Relaxed structures: HfPtPd2

In HfPtPd2, every Hf atom was replaced by Sc, Ti or Zr. Each began in the structure of HfPtPd2, and the atoms and the lattice relaxed within its symmetry.

HfPtPd2 (P4/mmm), relaxed in SCAN (VASP):
{"group": "P4/mmm", "cell": {"a": 3.933, "c": 3.999}, "sites": [["Hf", "1a", 0, 0, 0], ["Pd", "2e", 0, 0.5, 0.5], ["Pt", "1c", 0.5, 0.5, 0]]}

HfPtPd2 (P4/mmm), relaxed in mBEEF (VASP):
{"group": "P4/mmm", "cell": {"a": 3.933, "c": 3.986}, "sites": [["Hf", "1a", 0, 0, 0], ["Pd", "2e", 0, 0.5, 0.5], ["Pt", "1c", 0.5, 0.5, 0]]}

HfPtPd2 (P4/mmm), relaxed in HSE06 (our DFT code):
{"group": "P4/mmm", "cell": {"a": 3.973, "c": 4.017}, "sites": [["Hf", "1a", 0, 0, 0], ["Pd", "2e", 0, 0.5, 0.5], ["Pt", "1c", 0.5, 0.5, 0]]}

HfPtPd2 (P4/mmm), relaxed in HSEsol+SOC (our DFT code):
{"group": "P4/mmm", "cell": {"a": 3.936, "c": 3.981}, "sites": [["Hf", "1a", 0, 0, 0], ["Pd", "2e", 0, 0.5, 0.5], ["Pt", "1c", 0.5, 0.5, 0]]}

ScPtPd2 (P4/mmm), relaxed in LDA (Quantum ESPRESSO):
{"group": "P4/mmm", "cell": {"a": 3.915, "c": 3.894}, "sites": [["Pd", "2e", 0, 0.5, 0.5], ["Pt", "1c", 0.5, 0.5, 0], ["Sc", "1a", 0, 0, 0]]}

ScPtPd2 (P4/mmm), relaxed in SCAN (VASP):
{"group": "P4/mmm", "cell": {"a": 3.964, "c": 3.927}, "sites": [["Pd", "2e", 0, 0.5, 0.5], ["Pt", "1c", 0.5, 0.5, 0], ["Sc", "1a", 0, 0, 0]]}

ScPtPd2 (P4/mmm), relaxed in mBEEF (VASP):
{"group": "P4/mmm", "cell": {"a": 3.971, "c": 3.926}, "sites": [["Pd", "2e", 0, 0.5, 0.5], ["Pt", "1c", 0.5, 0.5, 0], ["Sc", "1a", 0, 0, 0]]}

ScPtPd2 (P4/mmm), relaxed in HSEsol+SOC (our DFT code):
{"group": "P4/mmm", "cell": {"a": 3.954, "c": 3.903}, "sites": [["Pd", "2e", 0, 0.5, 0.5], ["Pt", "1c", 0.5, 0.5, 0], ["Sc", "1a", 0, 0, 0]]}

TiPtPd2 (P4/mmm), relaxed in SCAN (VASP):
{"group": "P4/mmm", "cell": {"a": 3.856, "c": 3.927}, "sites": [["Pd", "2e", 0, 0.5, 0.5], ["Pt", "1c", 0.5, 0.5, 0], ["Ti", "1a", 0, 0, 0]]}

TiPtPd2 (P4/mmm), relaxed in mBEEF (VASP):
{"group": "P4/mmm", "cell": {"a": 3.854, "c": 3.915}, "sites": [["Pd", "2e", 0, 0.5, 0.5], ["Pt", "1c", 0.5, 0.5, 0], ["Ti", "1a", 0, 0, 0]]}

TiPtPd2 (P4/mmm), relaxed in HSEsol+SOC (our DFT code):
{"group": "P4/mmm", "cell": {"a": 3.833, "c": 3.908}, "sites": [["Pd", "2e", 0, 0.5, 0.5], ["Pt", "1c", 0.5, 0.5, 0], ["Ti", "1a", 0, 0, 0]]}

ZrPtPd2 (P4/mmm), relaxed in SCAN (VASP):
{"group": "P4/mmm", "cell": {"a": 3.963, "c": 4.023}, "sites": [["Pd", "2e", 0, 0.5, 0.5], ["Pt", "1c", 0.5, 0.5, 0], ["Zr", "1a", 0, 0, 0]]}

ZrPtPd2 (P4/mmm), relaxed in mBEEF (VASP):
{"group": "P4/mmm", "cell": {"a": 3.961, "c": 4.013}, "sites": [["Pd", "2e", 0, 0.5, 0.5], ["Pt", "1c", 0.5, 0.5, 0], ["Zr", "1a", 0, 0, 0]]}

ZrPtPd2 (P4/mmm), relaxed in HSEsol+SOC (our DFT code):
{"group": "P4/mmm", "cell": {"a": 3.948, "c": 3.99}, "sites": [["Pd", "2e", 0, 0.5, 0.5], ["Pt", "1c", 0.5, 0.5, 0], ["Zr", "1a", 0, 0, 0]]}

TiPtPd2 (P4/mmm), held on the lattice of HfPtPd2, relaxed in SCAN (VASP):
{"group": "P4/mmm", "cell": {"a": 3.933, "c": 3.999}, "sites": [["Pd", "2e", 0, 0.5, 0.5], ["Pt", "1c", 0.5, 0.5, 0], ["Ti", "1a", 0, 0, 0]]}

TiPtPd2 (P4/mmm), held on the lattice of HfPtPd2, relaxed in mBEEF (VASP):
{"group": "P4/mmm", "cell": {"a": 3.933, "c": 3.986}, "sites": [["Pd", "2e", 0, 0.5, 0.5], ["Pt", "1c", 0.5, 0.5, 0], ["Ti", "1a", 0, 0, 0]]}

TiPtPd2 (P4/mmm), held on the lattice of HfPtPd2, relaxed in HSE06 (our DFT code):
{"group": "P4/mmm", "cell": {"a": 3.973, "c": 4.017}, "sites": [["Pd", "2e", 0, 0.5, 0.5], ["Pt", "1c", 0.5, 0.5, 0], ["Ti", "1a", 0, 0, 0]]}

TiPtPd2 (P4/mmm), held on the lattice of HfPtPd2, relaxed in HSEsol+SOC (our DFT code):
{"group": "P4/mmm", "cell": {"a": 3.936, "c": 3.981}, "sites": [["Pd", "2e", 0, 0.5, 0.5], ["Pt", "1c", 0.5, 0.5, 0], ["Ti", "1a", 0, 0, 0]]}
